Relaxed structures: Sn3S2Se4

A uniaxial stress strained Sn3S2Se4 along [0001]. Positive strain is tensile. The atoms and the rest of the lattice relaxed, so that the only stress is the imposed one.

Sn3S2Se4 (P3m1), relaxed in HSE06+D3(BJ):
{"group": "P3m1", "cell": {"a": 3.73, "c": 17.665}, "sites": [["S", "1a", 0, 0, 0.2467], ["S", "1a", 0, 0, 0.9174], ["Se", "1a", 0, 0, 0.5796], ["Se", "1c", "2/3", "1/3", 0.0869], ["Se", "1c", "2/3", "1/3", 0.4163], ["Se", "1c", "2/3", "1/3", 0.7586], ["Sn", "1b", "1/3", "2/3", 0.3272], ["Sn", "1b", "1/3", "2/3", 0.6693], ["Sn", "1b", "1/3", "2/3", 0.998]]}

Sn3S2Se4 (P3m1), -1% uniaxial strain along [0001], relaxed in r2SCAN+D3(BJ):
{"group": "P3m1", "cell": {"a": 3.774, "c": 18.217}, "sites": [["S", "1a", 0, 0, 0.2483], ["S", "1a", 0, 0, 0.9196], ["Se", "1a", 0, 0, 0.5823], ["Se", "1c", "2/3", "1/3", 0.0848], ["Se", "1c", "2/3", "1/3", 0.4137], ["Se", "1c", "2/3", "1/3", 0.7566], ["Sn", "1b", "1/3", "2/3", 0.327], ["Sn", "1b", "1/3", "2/3", 0.6696], ["Sn", "1b", "1/3", "2/3", 0.9982]]}

Sn3S2Se4 (P3m1), -1% uniaxial strain along [0001], relaxed in rVV10:
{"group": "P3m1", "cell": {"a": 3.877, "c": 17.767}, "sites": [["S", "1a", 0, 0, 0.244], ["S", "1a", 0, 0, 0.9159], ["Se", "1a", 0, 0, 0.5785], ["Se", "1c", "2/3", "1/3", 0.0887], ["Se", "1c", "2/3", "1/3", 0.4171], ["Se", "1c", "2/3", "1/3", 0.7612], ["Sn", "1b", "1/3", "2/3", 0.3263], ["Sn", "1b", "1/3", "2/3", 0.6702], ["Sn", "1b", "1/3", "2/3", 0.9982]]}

Sn3S2Se4 (P3m1), -1% uniaxial strain along [0001], relaxed in HSE06+D3(BJ):
{"group": "P3m1", "cell": {"a": 3.734, "c": 17.489}, "sites": [["S", "1a", 0, 0, 0.2459], ["S", "1a", 0, 0, 0.9168], ["Se", "1a", 0, 0, 0.579], ["Se", "1c", "2/3", "1/3", 0.0876], ["Se", "1c", "2/3", "1/3", 0.4168], ["Se", "1c", "2/3", "1/3", 0.7594], ["Sn", "1b", "1/3", "2/3", 0.3271], ["Sn", "1b", "1/3", "2/3", 0.6694], ["Sn", "1b", "1/3", "2/3", 0.998]]}

Sn3S2Se4 (P3m1), -0.5% uniaxial strain along [0001], relaxed in r2SCAN+D3(BJ):
{"group": "P3m1", "cell": {"a": 3.772, "c": 18.309}, "sites": [["S", "1a", 0, 0, 0.2487], ["S", "1a", 0, 0, 0.9199], ["Se", "1a", 0, 0, 0.5826], ["Se", "1c", "2/3", "1/3", 0.0845], ["Se", "1c", "2/3", "1/3", 0.4134], ["Se", "1c", "2/3", "1/3", 0.7562], ["Sn", "1b", "1/3", "2/3", 0.327], ["Sn", "1b", "1/3", "2/3", 0.6696], ["Sn", "1b", "1/3", "2/3", 0.9982]]}

Sn3S2Se4 (P3m1), -0.5% uniaxial strain along [0001], relaxed in rVV10:
{"group": "P3m1", "cell": {"a": 3.874, "c": 17.857}, "sites": [["S", "1a", 0, 0, 0.2444], ["S", "1a", 0, 0, 0.9162], ["Se", "1a", 0, 0, 0.5788], ["Se", "1c", "2/3", "1/3", 0.0884], ["Se", "1c", "2/3", "1/3", 0.4168], ["Se", "1c", "2/3", "1/3", 0.7608], ["Sn", "1b", "1/3", "2/3", 0.3263], ["Sn", "1b", "1/3", "2/3", 0.6701], ["Sn", "1b", "1/3", "2/3", 0.9982]]}

Sn3S2Se4 (P3m1), -0.5% uniaxial strain along [0001], relaxed in HSE06+D3(BJ):
{"group": "P3m1", "cell": {"a": 3.732, "c": 17.577}, "sites": [["S", "1a", 0, 0, 0.2463], ["S", "1a", 0, 0, 0.9171], ["Se", "1a", 0, 0, 0.5793], ["Se", "1c", "2/3", "1/3", 0.0873], ["Se", "1c", "2/3", "1/3", 0.4166], ["Se", "1c", "2/3", "1/3", 0.7589], ["Sn", "1b", "1/3", "2/3", 0.3272], ["Sn", "1b", "1/3", "2/3", 0.6693], ["Sn", "1b", "1/3", "2/3", 0.998]]}

Sn3S2Se4 (P3m1), +0.5% uniaxial strain along [0001], relaxed in r2SCAN+D3(BJ):
{"group": "P3m1", "cell": {"a": 3.769, "c": 18.493}, "sites": [["S", "1a", 0, 0, 0.2494], ["S", "1a", 0, 0, 0.9206], ["Se", "1a", 0, 0, 0.5833], ["Se", "1c", "2/3", "1/3", 0.0838], ["Se", "1c", "2/3", "1/3", 0.4127], ["Se", "1c", "2/3", "1/3", 0.7554], ["Sn", "1b", "1/3", "2/3", 0.327], ["Sn", "1b", "1/3", "2/3", 0.6695], ["Sn", "1b", "1/3", "2/3", 0.9983]]}

Sn3S2Se4 (P3m1), +0.5% uniaxial strain along [0001], relaxed in rVV10:
{"group": "P3m1", "cell": {"a": 3.868, "c": 18.036}, "sites": [["S", "1a", 0, 0, 0.2451], ["S", "1a", 0, 0, 0.9169], ["Se", "1a", 0, 0, 0.5795], ["Se", "1c", "2/3", "1/3", 0.0877], ["Se", "1c", "2/3", "1/3", 0.4162], ["Se", "1c", "2/3", "1/3", 0.7601], ["Sn", "1b", "1/3", "2/3", 0.3264], ["Sn", "1b", "1/3", "2/3", 0.6701], ["Sn", "1b", "1/3", "2/3", 0.9982]]}

Sn3S2Se4 (P3m1), +0.5% uniaxial strain along [0001], relaxed in HSE06+D3(BJ):
{"group": "P3m1", "cell": {"a": 3.728, "c": 17.754}, "sites": [["S", "1a", 0, 0, 0.247], ["S", "1a", 0, 0, 0.9177], ["Se", "1a", 0, 0, 0.5799], ["Se", "1c", "2/3", "1/3", 0.0866], ["Se", "1c", "2/3", "1/3", 0.416], ["Se", "1c", "2/3", "1/3", 0.7582], ["Sn", "1b", "1/3", "2/3", 0.3273], ["Sn", "1b", "1/3", "2/3", 0.6692], ["Sn", "1b", "1/3", "2/3", 0.998]]}

Sn3S2Se4 (P3m1), +1% uniaxial strain along [0001], relaxed in r2SCAN+D3(BJ):
{"group": "P3m1", "cell": {"a": 3.768, "c": 18.585}, "sites": [["S", "1a", 0, 0, 0.2498], ["S", "1a", 0, 0, 0.9209], ["Se", "1a", 0, 0, 0.5836], ["Se", "1c", "2/3", "1/3", 0.0834], ["Se", "1c", "2/3", "1/3", 0.4123], ["Se", "1c", "2/3", "1/3", 0.755], ["Sn", "1b", "1/3", "2/3", 0.3271], ["Sn", "1b", "1/3", "2/3", 0.6695], ["Sn", "1b", "1/3", "2/3", 0.9983]]}

Sn3S2Se4 (P3m1), +1% uniaxial strain along [0001], relaxed in rVV10:
{"group": "P3m1", "cell": {"a": 3.865, "c": 18.126}, "sites": [["S", "1a", 0, 0, 0.2455], ["S", "1a", 0, 0, 0.9172], ["Se", "1a", 0, 0, 0.5798], ["Se", "1c", "2/3", "1/3", 0.0874], ["Se", "1c", "2/3", "1/3", 0.4158], ["Se", "1c", "2/3", "1/3", 0.7597], ["Sn", "1b", "1/3", "2/3", 0.3264], ["Sn", "1b", "1/3", "2/3", 0.67], ["Sn", "1b", "1/3", "2/3", 0.9982]]}

Sn3S2Se4 (P3m1), +1% uniaxial strain along [0001], relaxed in HSE06+D3(BJ):
{"group": "P3m1", "cell": {"a": 3.726, "c": 17.842}, "sites": [["S", "1a", 0, 0, 0.2474], ["S", "1a", 0, 0, 0.918], ["Se", "1a", 0, 0, 0.5802], ["Se", "1c", "2/3", "1/3", 0.0863], ["Se", "1c", "2/3", "1/3", 0.4157], ["Se", "1c", "2/3", "1/3", 0.7577], ["Sn", "1b", "1/3", "2/3", 0.3274], ["Sn", "1b", "1/3", "2/3", 0.6692], ["Sn", "1b", "1/3", "2/3", 0.998]]}

Sn3S2Se4 (P3m1), +1% uniaxial strain along [0001], other dimensions held, relaxed in r2SCAN+D3(BJ):
{"group": "P3m1", "cell": {"a": 3.771, "c": 18.585}, "sites": [["S", "1a", 0, 0, 0.2499], ["S", "1a", 0, 0, 0.9209], ["Se", "1a", 0, 0, 0.5837], ["Se", "1c", "2/3", "1/3", 0.0834], ["Se", "1c", "2/3", "1/3", 0.4124], ["Se", "1c", "2/3", "1/3", 0.755], ["Sn", "1b", "1/3", "2/3", 0.3272], ["Sn", "1b", "1/3", "2/3", 0.6695], ["Sn", "1b", "1/3", "2/3", 0.9982]]}

Sn3S2Se4 (P3m1), +1% uniaxial strain along [0001], other dimensions held, relaxed in rVV10:
{"group": "P3m1", "cell": {"a": 3.87, "c": 18.126}, "sites": [["S", "1a", 0, 0, 0.2455], ["S", "1a", 0, 0, 0.9172], ["Se", "1a", 0, 0, 0.5799], ["Se", "1c", "2/3", "1/3", 0.0873], ["Se", "1c", "2/3", "1/3", 0.4158], ["Se", "1c", "2/3", "1/3", 0.7597], ["Sn", "1b", "1/3", "2/3", 0.3264], ["Sn", "1b", "1/3", "2/3", 0.6701], ["Sn", "1b", "1/3", "2/3", 0.9982]]}

Sn3S2Se4 (P3m1), +1% uniaxial strain along [0001], other dimensions held, relaxed in HSE06+D3(BJ):
{"group": "P3m1", "cell": {"a": 3.73, "c": 17.842}, "sites": [["S", "1a", 0, 0, 0.2475], ["S", "1a", 0, 0, 0.918], ["Se", "1a", 0, 0, 0.5804], ["Se", "1c", "2/3", "1/3", 0.0861], ["Se", "1c", "2/3", "1/3", 0.4156], ["Se", "1c", "2/3", "1/3", 0.7578], ["Sn", "1b", "1/3", "2/3", 0.3274], ["Sn", "1b", "1/3", "2/3", 0.6693], ["Sn", "1b", "1/3", "2/3", 0.998]]}
